Relaxed structures: Au2Ni3Sn2

In Au2Ni3Sn2, every Au atom was replaced by Cu, Pd or Ag. Each began in the structure of Au2Ni3Sn2, and the atoms and the lattice relaxed within its symmetry.

Au2Ni3Sn2 (R-3m), relaxed in vdW-DF3-opt2 (Quantum ESPRESSO):
{"group": "R-3m", "cell": {"a": 4.337, "c": 20.361}, "sites": [["Au", "6c", 0, 0, 0.1327], ["Ni", "3a", 0, 0, 0], ["Ni", "6c", 0, 0, 0.265], ["Sn", "6c", 0, 0, 0.3937]]}

Au2Ni3Sn2 (R-3m), relaxed in AM05 (VASP):
{"group": "R-3m", "cell": {"a": 4.298, "c": 20.132}, "sites": [["Au", "6c", 0, 0, 0.1324], ["Ni", "3a", 0, 0, 0], ["Ni", "6c", 0, 0, 0.2651], ["Sn", "6c", 0, 0, 0.3943]]}

Au2Ni3Sn2 (R-3m), relaxed in HSE06 (our DFT code):
{"group": "R-3m", "cell": {"a": 4.308, "c": 20.399}, "sites": [["Au", "6c", 0, 0, 0.1329], ["Ni", "3a", 0, 0, 0], ["Ni", "6c", 0, 0, 0.2679], ["Sn", "6c", 0, 0, 0.3946]]}

Au2Ni3Sn2 (R-3m), relaxed in HISS+SOC (our DFT code):
{"group": "R-3m", "cell": {"a": 4.278, "c": 20.296}, "sites": [["Au", "6c", 0, 0, 0.1328], ["Ni", "3a", 0, 0, 0], ["Ni", "6c", 0, 0, 0.2683], ["Sn", "6c", 0, 0, 0.3948]]}

Au2Ni3Sn2 (R-3m), relaxed in LDA (SIESTA):
{"group": "R-3m", "cell": {"a": 4.288, "c": 19.922}, "sites": [["Au", "6c", 0, 0, 0.1333], ["Ni", "3a", 0, 0, 0], ["Ni", "6c", 0, 0, 0.2664], ["Sn", "6c", 0, 0, 0.3956]]}

Cu2Ni3Sn2 (R-3m), unstable to distortion according to a learned potential, relaxed in PBEsol (our DFT code):
{"group": "R-3m", "cell": {"a": 4.215, "c": 18.607}, "sites": [["Cu", "6c", 0, 0, 0.1379], ["Ni", "3a", 0, 0, 0], ["Ni", "6c", 0, 0, 0.2717], ["Sn", "6c", 0, 0, 0.4101]]}

Cu2Ni3Sn2 (R-3m), unstable to distortion according to a learned potential, relaxed in r2SCAN+rVV10 (our DFT code):
{"group": "R-3m", "cell": {"a": 4.211, "c": 18.615}, "sites": [["Cu", "6c", 0, 0, 0.1384], ["Ni", "3a", 0, 0, 0], ["Ni", "6c", 0, 0, 0.2727], ["Sn", "6c", 0, 0, 0.4106]]}

Cu2Ni3Sn2 (R-3m), unstable to distortion according to a learned potential, relaxed in HSE06 (our DFT code):
{"group": "R-3m", "cell": {"a": 4.222, "c": 18.928}, "sites": [["Cu", "6c", 0, 0, 0.1392], ["Ni", "3a", 0, 0, 0], ["Ni", "6c", 0, 0, 0.274], ["Sn", "6c", 0, 0, 0.4094]]}

Cu2Ni3Sn2 (R-3m), unstable to distortion according to a learned potential, relaxed in HISS+SOC (our DFT code):
{"group": "R-3m", "cell": {"a": 4.198, "c": 18.868}, "sites": [["Cu", "6c", 0, 0, 0.1393], ["Ni", "3a", 0, 0, 0], ["Ni", "6c", 0, 0, 0.2744], ["Sn", "6c", 0, 0, 0.4091]]}

Pd2Ni3Sn2 (R-3m), unstable to distortion according to a learned potential, relaxed in PBEsol (our DFT code):
{"group": "R-3m", "cell": {"a": 4.253, "c": 19.252}, "sites": [["Ni", "3a", 0, 0, 0], ["Ni", "6c", 0, 0, 0.282], ["Pd", "6c", 0, 0, 0.1348], ["Sn", "6c", 0, 0, 0.4138]]}

Pd2Ni3Sn2 (R-3m), unstable to distortion according to a learned potential, relaxed in r2SCAN+rVV10 (our DFT code):
{"group": "R-3m", "cell": {"a": 4.249, "c": 19.346}, "sites": [["Ni", "3a", 0, 0, 0], ["Ni", "6c", 0, 0, 0.2832], ["Pd", "6c", 0, 0, 0.1346], ["Sn", "6c", 0, 0, 0.4138]]}

Pd2Ni3Sn2 (R-3m), unstable to distortion according to a learned potential, relaxed in HSE06 (our DFT code):
{"group": "R-3m", "cell": {"a": 4.258, "c": 19.408}, "sites": [["Ni", "3a", 0, 0, 0], ["Ni", "6c", 0, 0, 0.2831], ["Pd", "6c", 0, 0, 0.1348], ["Sn", "6c", 0, 0, 0.4135]]}

Pd2Ni3Sn2 (R-3m), unstable to distortion according to a learned potential, relaxed in HISS+SOC (our DFT code):
{"group": "R-3m", "cell": {"a": 4.236, "c": 19.361}, "sites": [["Ni", "3a", 0, 0, 0], ["Ni", "6c", 0, 0, 0.2832], ["Pd", "6c", 0, 0, 0.1349], ["Sn", "6c", 0, 0, 0.4131]]}

Ag2Ni3Sn2 (R-3m), relaxed in PBEsol (our DFT code):
{"group": "R-3m", "cell": {"a": 4.296, "c": 20.188}, "sites": [["Ag", "6c", 0, 0, 0.1345], ["Ni", "3a", 0, 0, 0], ["Ni", "6c", 0, 0, 0.2692], ["Sn", "6c", 0, 0, 0.3968]]}

Ag2Ni3Sn2 (R-3m), relaxed in vdW-DF3-opt2 (Quantum ESPRESSO):
{"group": "R-3m", "cell": {"a": 4.323, "c": 20.375}, "sites": [["Ag", "6c", 0, 0, 0.1349], ["Ni", "3a", 0, 0, 0], ["Ni", "6c", 0, 0, 0.2697], ["Sn", "6c", 0, 0, 0.3967]]}

Ag2Ni3Sn2 (R-3m), relaxed in AM05 (VASP):
{"group": "R-3m", "cell": {"a": 4.291, "c": 20.152}, "sites": [["Ag", "6c", 0, 0, 0.1345], ["Ni", "3a", 0, 0, 0], ["Ni", "6c", 0, 0, 0.2696], ["Sn", "6c", 0, 0, 0.3971]]}

Ag2Ni3Sn2 (R-3m), relaxed in r2SCAN+rVV10 (our DFT code):
{"group": "R-3m", "cell": {"a": 4.294, "c": 20.351}, "sites": [["Ag", "6c", 0, 0, 0.1349], ["Ni", "3a", 0, 0, 0], ["Ni", "6c", 0, 0, 0.2701], ["Sn", "6c", 0, 0, 0.3963]]}

Ag2Ni3Sn2 (R-3m), relaxed in HSE06 (our DFT code):
{"group": "R-3m", "cell": {"a": 4.29, "c": 20.769}, "sites": [["Ag", "6c", 0, 0, 0.1351], ["Ni", "3a", 0, 0, 0], ["Ni", "6c", 0, 0, 0.273], ["Sn", "6c", 0, 0, 0.3962]]}

Ag2Ni3Sn2 (R-3m), relaxed in HISS+SOC (our DFT code):
{"group": "R-3m", "cell": {"a": 4.266, "c": 20.756}, "sites": [["Ag", "6c", 0, 0, 0.1348], ["Ni", "3a", 0, 0, 0], ["Ni", "6c", 0, 0, 0.2732], ["Sn", "6c", 0, 0, 0.3955]]}

Ag2Ni3Sn2 (R-3m), relaxed in LDA (SIESTA):
{"group": "R-3m", "cell": {"a": 4.271, "c": 19.929}, "sites": [["Ag", "6c", 0, 0, 0.1357], ["Ni", "3a", 0, 0, 0], ["Ni", "6c", 0, 0, 0.2707], ["Sn", "6c", 0, 0, 0.3984]]}

Cu2Ni3Sn2 (R-3m), held on the lattice of Au2Ni3Sn2, relaxed in r2SCAN (our DFT code):
{"group": "R-3m", "cell": {"a": 4.32, "c": 20.404}, "sites": [["Cu", "6c", 0, 0, 0.1331], ["Ni", "3a", 0, 0, 0], ["Ni", "6c", 0, 0, 0.2616], ["Sn", "6c", 0, 0, 0.3978]]}

Cu2Ni3Sn2 (R-3m), held on the lattice of Au2Ni3Sn2, relaxed in PBEsol (our DFT code):
{"group": "R-3m", "cell": {"a": 4.306, "c": 20.184}, "sites": [["Cu", "6c", 0, 0, 0.1336], ["Ni", "3a", 0, 0, 0], ["Ni", "6c", 0, 0, 0.262], ["Sn", "6c", 0, 0, 0.399]]}

Cu2Ni3Sn2 (R-3m), held on the lattice of Au2Ni3Sn2, relaxed in r2SCAN+rVV10 (our DFT code):
{"group": "R-3m", "cell": {"a": 4.305, "c": 20.263}, "sites": [["Cu", "6c", 0, 0, 0.1335], ["Ni", "3a", 0, 0, 0], ["Ni", "6c", 0, 0, 0.2622], ["Sn", "6c", 0, 0, 0.3985]]}

Cu2Ni3Sn2 (R-3m), held on the lattice of Au2Ni3Sn2, relaxed in HSE06 (our DFT code):
{"group": "R-3m", "cell": {"a": 4.308, "c": 20.399}, "sites": [["Cu", "6c", 0, 0, 0.1365], ["Ni", "3a", 0, 0, 0], ["Ni", "6c", 0, 0, 0.2709], ["Sn", "6c", 0, 0, 0.4019]]}

Cu2Ni3Sn2 (R-3m), held on the lattice of Au2Ni3Sn2, relaxed in HISS+SOC (our DFT code):
{"group": "R-3m", "cell": {"a": 4.279, "c": 20.294}, "sites": [["Cu", "6c", 0, 0, 0.1364], ["Ni", "3a", 0, 0, 0], ["Ni", "6c", 0, 0, 0.2718], ["Sn", "6c", 0, 0, 0.4017]]}
